Relaxed structures: TaMoS3Se

A uniaxial stress strained TaMoS3Se along [1-100]. Positive strain is tensile. The atoms and the rest of the lattice relaxed, so that the only stress is the imposed one.

TaMoS3Se (P3m1), -2% uniaxial strain along [1-100], relaxed in rev-vdW-DF2 (VASP):
{"group": "Cm", "cell": {"a": 5.561, "b": 3.298, "c": 12.47, "beta": 90.01}, "sites": [["Mo", "2a", 0.4995, 0.5, 0.2535], ["S", "2a", 0.002, 0, 0.6154], ["S", "2a", 0.1646, 0.5, 0.1299], ["S", "2a", 0.1647, 0.5, 0.377], ["Se", "2a", 0.0023, 0, 0.8831], ["Ta", "2a", 0.167, 0.5, 0.7411]]}

TaMoS3Se (P3m1), -1% uniaxial strain along [1-100], relaxed in rev-vdW-DF2 (VASP):
{"group": "Cm", "cell": {"a": 5.618, "b": 3.286, "c": 12.461, "beta": 90.01}, "sites": [["Mo", "2a", 0.4995, 0.5, 0.7466], ["S", "2a", 0.0012, 0, 0.3843], ["S", "2a", 0.1655, 0.5, 0.6232], ["S", "2a", 0.1655, 0.5, 0.8699], ["Se", "2a", 0.0013, 0, 0.1171], ["Ta", "2a", 0.167, 0.5, 0.2589]]}

TaMoS3Se (P3m1), +1% uniaxial strain along [1-100], relaxed in rev-vdW-DF2 (VASP):
{"group": "Cm", "cell": {"a": 5.731, "b": 3.267, "c": 12.43, "beta": 90.01}, "sites": [["Mo", "2a", 0.499, 0.5, 0.7467], ["S", "2a", 0.0017, 0, 0.3838], ["S", "2a", 0.3317, 0, 0.6236], ["S", "2a", 0.3318, 0, 0.8698], ["Se", "2a", 0.0016, 0, 0.1172], ["Ta", "2a", 0.3341, 0, 0.2588]]}

TaMoS3Se (P3m1), +2% uniaxial strain along [1-100], relaxed in rev-vdW-DF2 (VASP):
{"group": "Cm", "cell": {"a": 5.788, "b": 3.258, "c": 12.414, "beta": 90.01}, "sites": [["Mo", "2a", 0.4983, 0.5, 0.7468], ["S", "2a", 0.0032, 0, 0.3836], ["S", "2a", 0.3304, 0, 0.6238], ["S", "2a", 0.3304, 0, 0.8698], ["Se", "2a", 0.0031, 0, 0.1173], ["Ta", "2a", 0.3347, 0, 0.2587]]}

TaMoS3Se (P3m1), +2% uniaxial strain along [1-100], other dimensions held, relaxed in rev-vdW-DF2 (VASP):
{"group": "Cm", "cell": {"a": 5.788, "b": 3.276, "c": 12.427, "beta": 90.0}, "sites": [["Mo", "2a", 0.499, 0.5, 0.7468], ["S", "2a", 0.0021, 0, 0.3831], ["S", "2a", 0.3314, 0, 0.8695], ["S", "2a", 0.3314, 0, 0.6242], ["Se", "2a", 0.0021, 0, 0.1177], ["Ta", "2a", 0.3341, 0, 0.2587]]}
